Relaxed structures: Ga5AlAs5Sb

In Ga5AlAs5Sb, one Al atom in 4 was replaced by Zn or Pb. All runs used one cell of 48 atoms, in which the atoms and the lattice relaxed.

Ga5AlAs5Sb (Pm), relaxed in r2SCAN+rVV10:
{"group": "Pm", "cell": {"a": 7.015, "b": 4.05, "c": 9.92, "beta": 90.03}, "sites": [["Al", "1a", 0.9993, 0, 0.0006], ["As", "1a", 0.0002, 0, 0.2504], ["As", "1a", 0.3298, 0, 0.9099], ["As", "1a", 0.6696, 0, 0.5896], ["As", "1b", 0.1637, 0.5, 0.5833], ["As", "1b", 0.8364, 0.5, 0.9173], ["Ga", "1a", 0.3315, 0, 0.6622], ["Ga", "1a", 0.6808, 0, 0.3434], ["Ga", "1b", 0.1535, 0.5, 0.3374], ["Ga", "1b", 0.5, 0.5, 0.9862], ["Ga", "1b", 0.8354, 0.5, 0.6705], ["Sb", "1b", 0.4999, 0.5, 0.2492]]}

Ga5AlAs5Sb (Pm), relaxed in HSE06:
{"group": "Pm", "cell": {"a": 7.056, "b": 4.073, "c": 9.976, "beta": 90.02}, "sites": [["Al", "1a", 0.9993, 0, 0.0005], ["As", "1a", 0.0002, 0, 0.25], ["As", "1a", 0.3296, 0, 0.9102], ["As", "1a", 0.6695, 0, 0.5895], ["As", "1b", 0.1637, 0.5, 0.5833], ["As", "1b", 0.8366, 0.5, 0.9174], ["Ga", "1a", 0.3314, 0, 0.6625], ["Ga", "1a", 0.6806, 0, 0.3431], ["Ga", "1b", 0.1537, 0.5, 0.3371], ["Ga", "1b", 0.5, 0.5, 0.9866], ["Ga", "1b", 0.8354, 0.5, 0.6705], ["Sb", "1b", 0.5, 0.5, 0.2493]]}

Zn substituting for Al in Ga5AlAs5Sb (Pm), 1 in 4, relaxed in r2SCAN:
48
Lattice="-7.0488 -8.0941 0.0148 -7.0488 8.0941 0.0148 7.0697 0 -9.9775" pbc="T T T"
Zn 0.006 0 -9.959
Al -0.004 -4.027 -9.949
Al -7.026 0 -9.943
Al -0.004 4.027 -9.949
Ga -3.486 -2.042 -9.786
Ga 3.546 -1.993 -9.804
Ga -3.486 2.042 -9.786
Ga 3.546 1.993 -9.804
As -1.124 -6.071 -9.138
As 2.336 -4.03 -9.077
As -1.134 -2.012 -9.139
As -4.695 0 -9.062
As 2.323 0 -9.077
As -1.134 2.012 -9.139
As 2.336 4.03 -9.077
As -1.124 6.071 -9.138
Ga -1.14 -6.073 -6.682
Ga -1.152 -2.036 -6.706
Ga -1.152 2.036 -6.706
Ga -1.14 6.073 -6.682
Ga -4.699 -4.06 -6.6
Ga -4.695 0 -6.599
Ga 2.356 0 -6.633
Ga -4.699 4.06 -6.6
As -2.32 -4.054 -5.863
As -9.367 0 -5.857
As -2.312 0 -5.878
As -2.32 4.054 -5.863
As -5.873 -2.03 -5.809
As 1.161 -2.017 -5.819
As -5.873 2.03 -5.809
As 1.161 2.017 -5.819
Ga -5.963 -6.066 -3.358
Ga -2.235 -4.052 -3.421
Ga -5.977 -1.997 -3.364
Ga -9.251 0 -3.418
Ga -2.24 0 -3.434
Ga -5.977 1.997 -3.364
Ga -2.235 4.052 -3.421
Ga -5.963 6.066 -3.358
As -7.038 -4.038 -2.472
Sb -3.533 -2.024 -2.46
As -7.039 0 -2.456
As 0.006 0 -2.491
Sb -3.533 2.024 -2.46
As -7.038 4.038 -2.472
Sb -10.572 -2.012 -2.44
Sb -10.572 2.012 -2.44

Zn substituting for Al in Ga5AlAs5Sb (Pm), 1 in 4, relaxed in PBEsol:
48
Lattice="-7.0353 -8.0775 0.0161 -7.0353 8.0775 0.0161 7.0581 0 -9.9606" pbc="T T T"
Al -0.003 -4.017 -9.932
Al -7.009 0 -9.926
Zn 0.009 0 -9.943
Al -0.003 4.017 -9.932
Ga -3.476 -2.038 -9.766
Ga 3.539 -1.988 -9.786
Ga -3.476 2.038 -9.766
Ga 3.539 1.988 -9.786
As -1.123 -6.059 -9.121
As 2.335 -4.022 -9.062
As -1.125 -1.997 -9.126
As 2.309 0 -9.065
As -1.125 1.997 -9.126
As 2.335 4.022 -9.062
As -1.123 6.059 -9.121
As -4.682 0 -9.045
Ga -1.136 -6.06 -6.669
Ga -1.148 -2.032 -6.695
Ga -1.148 2.032 -6.695
Ga -1.136 6.06 -6.669
Ga -4.689 -4.052 -6.586
Ga -4.684 0 -6.585
Ga 2.353 0 -6.622
Ga -4.689 4.052 -6.586
As -2.315 -4.045 -5.853
As -2.306 0 -5.868
As -2.315 4.045 -5.853
As -5.86 -2.025 -5.797
As 1.16 -2.012 -5.81
As -9.349 0 -5.846
As -5.86 2.025 -5.797
As 1.16 2.012 -5.81
Ga -5.951 -6.053 -3.351
Ga -2.231 -4.044 -3.414
Ga -5.966 -1.991 -3.356
Ga -9.231 0 -3.41
Ga -2.237 0 -3.427
Ga -5.966 1.991 -3.356
Ga -2.231 4.044 -3.414
Ga -5.951 6.053 -3.351
As -7.022 -4.029 -2.467
Sb -3.527 -2.021 -2.452
As 0.007 0 -2.488
Sb -3.527 2.021 -2.452
As -7.022 4.029 -2.467
Sb -10.552 -2.007 -2.431
As -7.024 0 -2.437
Sb -10.552 2.007 -2.431

Zn substituting for Al in Ga5AlAs5Sb (Pm), 1 in 4, relaxed in r2SCAN+rVV10:
48
Lattice="-7.0231 -8.0633 0.0153 -7.0231 8.0633 0.0153 7.0448 0 -9.9424" pbc="T T T"
Al -0.003 -4.01 -9.914
Al -6.999 0 -9.908
Zn 0.008 0 -9.925
Al -0.003 4.01 -9.914
Ga 3.533 -1.986 -9.767
Ga 3.533 1.986 -9.767
Ga -3.472 -2.034 -9.749
Ga -3.472 2.034 -9.749
As -1.12 -6.048 -9.106
As -1.127 -2.001 -9.108
As -1.127 2.001 -9.108
As -1.12 6.048 -9.106
As 2.329 -4.015 -9.044
As -4.677 0 -9.028
As 2.313 0 -9.045
As 2.329 4.015 -9.044
Ga -1.135 -6.05 -6.659
Ga -1.147 -2.027 -6.683
Ga -1.147 2.027 -6.683
Ga -1.135 6.05 -6.659
Ga -4.681 -4.044 -6.575
Ga -4.677 0 -6.573
Ga 2.347 0 -6.609
Ga -4.681 4.044 -6.575
As -2.303 0 -5.858
As -2.311 -4.038 -5.844
As -5.851 -2.022 -5.788
As 1.157 -2.009 -5.799
As -9.333 0 -5.837
As -5.851 2.022 -5.788
As 1.157 2.009 -5.799
As -2.311 4.038 -5.844
Ga -2.226 -4.037 -3.41
Ga -5.956 -1.99 -3.352
Ga -9.217 0 -3.406
Ga -2.231 0 -3.423
Ga -5.956 1.99 -3.352
Ga -2.226 4.037 -3.41
Ga -5.941 -6.043 -3.346
Ga -5.941 6.043 -3.346
As -7.011 -4.023 -2.463
As 0.007 0 -2.483
As -7.011 4.023 -2.463
Sb -10.534 -2.004 -2.429
Sb -3.52 -2.016 -2.449
As -7.013 0 -2.444
Sb -10.534 2.004 -2.429
Sb -3.52 2.016 -2.449

Zn substituting for Al in Ga5AlAs5Sb (Pm), 1 in 4, relaxed in HSE06:
48
Lattice="-7.0586 -8.1098 0.0086 -7.0586 8.1098 0.0086 7.0708 0 -10.012" pbc="T T T"
Al -0.013 -4.036 -9.987
Al -7.043 0 -9.989
Zn -0.002 0 -9.999
Al -0.013 4.036 -9.987
Ga -3.502 -2.048 -9.829
Ga 3.546 -1.997 -9.842
Ga -3.502 2.048 -9.829
Ga 3.546 1.997 -9.842
As -1.131 -6.084 -9.176
As -1.148 -2.025 -9.171
As -1.148 2.025 -9.171
As -1.131 6.084 -9.176
As 2.328 -4.036 -9.113
As -4.712 0 -9.103
As 2.325 0 -9.108
As 2.328 4.036 -9.113
Ga -1.146 -6.085 -6.714
Ga -1.16 -2.042 -6.734
Ga 2.356 0 -6.661
Ga -1.16 2.042 -6.734
Ga -1.146 6.085 -6.714
Ga -4.713 -4.069 -6.635
Ga -4.708 0 -6.633
Ga -4.713 4.069 -6.635
As -2.33 -4.063 -5.887
As -9.386 0 -5.891
As -2.321 0 -5.903
As -2.33 4.063 -5.887
As -5.886 -2.035 -5.84
As 1.157 -2.02 -5.84
As -5.886 2.035 -5.84
As 1.157 2.02 -5.84
Ga -9.264 0 -3.45
Ga -2.244 0 -3.455
Ga -5.972 -6.077 -3.38
Ga -2.24 -4.061 -3.44
Ga -5.986 -2.002 -3.39
Ga -5.986 2.002 -3.39
Ga -2.24 4.061 -3.44
Ga -5.972 6.077 -3.38
As -7.05 -4.045 -2.482
Sb -10.591 -2.014 -2.454
Sb -3.542 -2.028 -2.468
As -7.052 0 -2.476
As 0.004 0 -2.495
Sb -10.591 2.014 -2.454
Sb -3.542 2.028 -2.468
As -7.05 4.045 -2.482

Pb substituting for Al in Ga5AlAs5Sb (Pm), 1 in 4, relaxed in r2SCAN:
48
Lattice="-7.0872 -8.1743 -0.0038 -7.0872 8.1743 -0.0038 7.0818 0 -10.0259" pbc="T T T"
Ga -3.619 -2.075 -9.881
Ga 3.612 -2.059 -9.896
Ga -3.619 2.075 -9.881
Ga 3.612 2.059 -9.896
As -1.116 -6.137 -9.196
As -1.116 6.137 -9.196
As 2.313 -4.034 -9.136
As -1.305 -2.237 -9.102
As -4.762 0 -9.122
As -1.305 2.237 -9.102
As 2.313 4.034 -9.136
As 2.576 0 -9.032
Ga -1.163 -6.127 -6.723
Ga -4.735 -4.113 -6.668
Ga -1.194 -2.074 -6.665
Ga -1.194 2.074 -6.665
Ga -4.735 4.113 -6.668
Ga -1.163 6.127 -6.723
Ga -4.74 0 -6.65
Ga 2.361 0 -6.601
As -2.359 -4.116 -5.875
As -5.91 -2.07 -5.9
As -9.429 0 -5.928
As -2.349 0 -5.909
As -5.91 2.07 -5.9
As -2.359 4.116 -5.875
As 1.149 -2.041 -5.844
As 1.149 2.041 -5.844
Ga -5.976 -2.086 -3.455
Ga -9.39 0 -3.489
Ga -5.976 2.086 -3.455
Ga -6.001 -6.131 -3.381
Ga -2.278 -4.099 -3.416
Ga -2.263 0 -3.447
Ga -2.278 4.099 -3.416
Ga -6.001 6.131 -3.381
As -7.083 0 -2.812
As -7.093 -4.082 -2.516
Sb -10.639 -2.035 -2.486
Sb -3.546 -2.036 -2.502
As -0.004 0 -2.51
Sb -10.639 2.035 -2.486
Sb -3.546 2.036 -2.502
As -7.093 4.082 -2.516
Al -7.092 -4.104 -0.011
Pb -7.079 0 -0.043
Al 0.005 0 -0.007
Al -7.092 4.104 -0.011

Pb substituting for Al in Ga5AlAs5Sb (Pm), 1 in 4, relaxed in PBEsol:
48
Lattice="-7.0744 -8.1713 -0.0002 -7.0744 8.1713 -0.0002 7.0741 0 -9.9984" pbc="T T T"
Ga -3.612 -2.065 -9.852
Ga 3.603 -2.066 -9.87
Ga -3.612 2.065 -9.852
Ga 3.603 2.066 -9.87
As -1.115 -6.134 -9.166
As -1.115 6.134 -9.166
As 2.319 -4.041 -9.106
As -1.29 -2.229 -9.081
As -4.751 0 -9.088
As -1.29 2.229 -9.081
As 2.319 4.041 -9.106
As 2.563 0 -9.014
Ga -1.16 -6.123 -6.698
Ga -1.16 6.123 -6.698
Ga -4.724 -4.106 -6.637
Ga -1.185 -2.068 -6.638
Ga -4.731 0 -6.618
Ga 2.355 0 -6.574
Ga -1.185 2.068 -6.638
Ga -4.724 4.106 -6.637
As -2.351 -4.109 -5.864
As -5.899 -2.064 -5.876
As -9.408 0 -5.912
As -2.343 0 -5.894
As -5.899 2.064 -5.876
As -2.351 4.109 -5.864
As 1.155 -2.043 -5.829
As 1.155 2.043 -5.829
Ga -9.374 0 -3.472
Ga -5.989 -6.131 -3.37
Ga -2.272 -4.095 -3.409
Ga -5.962 -2.089 -3.433
Ga -2.255 0 -3.438
Ga -5.962 2.089 -3.433
Ga -2.272 4.095 -3.409
Ga -5.989 6.131 -3.37
As -7.065 0 -2.772
As -7.077 -4.085 -2.51
Sb -10.617 -2.036 -2.476
Sb -3.535 -2.035 -2.494
As 0.001 0 -2.506
Sb -10.617 2.036 -2.476
Sb -3.535 2.035 -2.494
As -7.077 4.085 -2.51
Al -7.073 -4.108 -0.014
Pb -7.072 0 -0.027
Al 0.001 0 -0.008
Al -7.073 4.108 -0.014

Pb substituting for Al in Ga5AlAs5Sb (Pm), 1 in 4, relaxed in r2SCAN+rVV10:
48
Lattice="-7.0596 -8.1419 -0.0043 -7.0596 8.1419 -0.0043 7.0536 0 -9.9886" pbc="T T T"
Ga 3.598 -2.051 -9.858
Ga 3.598 2.051 -9.858
Ga -3.607 -2.065 -9.842
Ga -3.607 2.065 -9.842
As -1.111 -6.111 -9.162
As -1.111 6.111 -9.162
As 2.304 -4.017 -9.102
As -1.3 -2.225 -9.069
As -4.745 0 -9.086
As -1.3 2.225 -9.069
As 2.304 4.017 -9.102
As 2.565 0 -8.996
Ga -1.159 -6.102 -6.699
Ga -1.159 6.102 -6.699
Ga -4.716 -4.098 -6.644
Ga -1.189 -2.065 -6.64
Ga -4.723 0 -6.622
Ga 2.35 0 -6.574
Ga -1.189 2.065 -6.64
Ga -4.716 4.098 -6.644
As -2.35 -4.099 -5.854
As -5.887 -2.063 -5.879
As -9.394 0 -5.909
As -2.341 0 -5.889
As -5.887 2.063 -5.879
As -2.35 4.099 -5.854
As 1.144 -2.033 -5.822
As 1.144 2.033 -5.822
Ga -9.356 0 -3.479
Ga -5.978 -6.106 -3.37
Ga -2.27 -4.082 -3.404
Ga -5.953 -2.079 -3.444
Ga -2.254 0 -3.437
Ga -5.953 2.079 -3.444
Ga -2.27 4.082 -3.404
Ga -5.978 6.106 -3.37
As -7.055 0 -2.808
As -7.065 -4.065 -2.508
Sb -10.598 -2.027 -2.475
Sb -3.534 -2.027 -2.491
As -0.003 0 -2.502
Sb -10.598 2.027 -2.475
Sb -3.534 2.027 -2.491
As -7.065 4.065 -2.508
Al -7.063 -4.085 -0.013
Pb -7.049 0 -0.049
Al 0.005 0 -0.008
Al -7.063 4.085 -0.013

Pb substituting for Al in Ga5AlAs5Sb (Pm), 1 in 4, relaxed in HSE06:
48
Lattice="-7.1017 -8.1912 -0.0036 -7.1017 8.1912 -0.0036 7.0966 0 -10.0428" pbc="T T T"
Ga -3.626 -2.079 -9.9
Ga 3.619 -2.066 -9.916
Ga -3.626 2.079 -9.9
Ga 3.619 2.066 -9.916
As -1.118 -6.148 -9.213
As 2.317 -4.045 -9.152
As 2.317 4.045 -9.152
As -1.118 6.148 -9.213
As -1.302 -2.235 -9.124
As -4.772 0 -9.14
As -1.302 2.235 -9.124
As 2.582 0 -9.049
Ga -1.165 -6.139 -6.735
Ga -4.745 -4.121 -6.678
Ga -1.196 -2.079 -6.678
Ga -4.75 0 -6.661
Ga -1.196 2.079 -6.678
Ga -4.745 4.121 -6.678
Ga -1.165 6.139 -6.735
Ga 2.368 0 -6.611
As -2.364 -4.123 -5.887
As -5.923 -2.073 -5.909
As 1.152 -2.045 -5.853
As -9.447 0 -5.94
As -2.355 0 -5.921
As 1.152 2.045 -5.853
As -5.923 2.073 -5.909
As -2.364 4.123 -5.887
Ga -5.989 -2.088 -3.457
Ga -9.41 0 -3.493
Ga -2.269 0 -3.452
Ga -5.989 2.088 -3.457
Ga -6.014 -6.143 -3.384
Ga -2.284 -4.108 -3.421
Ga -2.284 4.108 -3.421
Ga -6.014 6.143 -3.384
As -7.1 0 -2.799
As -7.107 -4.09 -2.518
Sb -10.661 -2.039 -2.491
Sb -3.554 -2.041 -2.507
As -0.004 0 -2.512
Sb -10.661 2.039 -2.491
Sb -3.554 2.041 -2.507
As -7.107 4.09 -2.518
Al -7.106 -4.112 -0.011
Pb -7.087 0 -0.036
Al 0.004 0 -0.006
Al -7.106 4.112 -0.011
